Crystal record: Bi2YS4Cl (C2/m)

Bi2YS4Cl was modelled from Bi2InS4Cl (C2/m) by replacing In by Y.

Structure relaxed by r2SCAN in the program VASP. Also run on that structure: the hybrid HSE06 (VASP). Relaxed separately: PBEsol (GPAW) and the machine-learned potential PET-OMAD-S.

Computing times, on virtual CPUs of a shared Intel Xeon server
Method | k-points | One run
r2SCAN (VASP) | 6×6×3 | not given
r2SCAN (GPAW) | 6×6×3 | 4.4 min on 6 CPUs
PBEsol (GPAW) | 6×6×3 | 3.3 min on 2 CPUs
LAK (VASP) | 6×6×3 | not given
HSE06 (VASP) | 4×4×2 | not given
DSH (VASP) | 4×4×2 | not given
PET-OMAD-S | n/a | under 1 s on 1 CPU
One run is the wall time to compute the 8-atom cell from scratch, at fixed geometry with those k-points, plus any analysis of its bands, orbitals and charges, which differs between methods. One run of DSH (VASP) leaves out the run for its permittivity.

Spin-orbit coupling is left out of the properties listed below, though the crystal holds Bi. The formation energy's elemental references include the S8 molecule.

The crystal is monoclinic (C2/m). Its primitive cell in fractional coordinates:
a, b, c = 6.715, 6.715, 8.595 Å; α, β, γ = 113.89°, 113.89°, 34.45°
S 0.1692 0.1692 0.3253
S 0.8308 0.8308 0.6747
S 0.3725 0.3725 0.0538
S 0.6275 0.6275 0.9462
Cl 0.5 0.5 0.5
Y 0 0 0
Bi 0.2079 0.2079 0.7236
Bi 0.7921 0.7921 0.2764

Y has 6 S at 2.72 to 2.74 Å; Bi has 2 Cl at 3.23 and 6 S at 2.68 to 3.24 Å.

Band gap (eV): r2SCAN gives 2.07, HSE06 gives 2.51, PBEsol gives 1.54
Formation energy (eV/atom): r2SCAN gives −1.168, PBEsol gives −1.058, PET-OMAD-S gives −1.050
Volume per atom (Å³): r2SCAN gives 24.82, PBEsol gives 23.50, PET-OMAD-S gives 23.52
Bulk modulus (GPa): r2SCAN gives 38, PBEsol gives 53, PET-OMAD-S gives 52
Harmonic-mean electron mass (m_e): r2SCAN gives 0.294, PBEsol gives 0.237
Harmonic-mean hole mass (m_e): r2SCAN gives 0.86, PBEsol gives 0.72

In r2SCAN the gap is indirect; the valence edge is mainly S p; the conduction edge is mainly Bi p.

At 0 K, PBEsol finds no imaginary vibration at the zone centre.